Relaxed structures: CsErS2

In CsErS2, every Cs atom was replaced by K, Rb or Tl. Each began in the structure of CsErS2, and the atoms and the lattice relaxed within its symmetry.

RbErS2 (P63/mmc), held on the lattice of CsErS2, spin-polarized, relaxed in PBEsol:
{"group": "P6_3/mmc", "cell": {"a": 4.036, "c": 15.67}, "sites": [["Er", "2a", 0, 0, 0], ["Rb", "2c", "1/3", "2/3", 0.25], ["S", "4f", "1/3", "2/3", 0.5929]]}
